Relaxed structures: SrScIr4

One point defect at a time was put into SrScIr4: Ir-on-Sc antisite; Sr vacancy. The perfect cell has 24 atoms. Its lattice was held, and the atoms relaxed.

A neutral Ir-on-Sc antisite in SrScIr4 (F-43m), 24-atom cell, relaxed in PBEsol (VASP):
{"group": "R3m", "cell": {"a": 10.592, "c": 12.972}, "sites": [["Ir", "3a", 0, 0, 0.3678], ["Ir", "3a", 0, 0, 0.786], ["Ir", "9b", 0.0129, 0.5065, 0.3719], ["Ir", "9b", 0.0815, 0.1629, 0.5385], ["Ir", "9b", 0.1688, 0.0844, 0.2083], ["Ir", "18c", 0.0899, 0.423, 0.5384], ["Sc", "9b", 0.1689, 0.3378, 0.0819], ["Sr", "3a", 0, 0, 0.0078], ["Sr", "9b", 0.1702, 0.3403, 0.3322]]}

A neutral Sr vacancy in SrScIr4 (F-43m), 24-atom cell, relaxed in PBEsol (VASP):
{"group": "P-43m", "cell": {"a": 7.489}, "sites": [["Ir", "4e", 0.3772, 0.3772, 0.6228], ["Ir", "12i", 0.119, 0.119, 0.6385], ["Sc", "4e", 0.2264, 0.2264, 0.2264], ["Sr", "3c", 0, 0.5, 0.5]]}
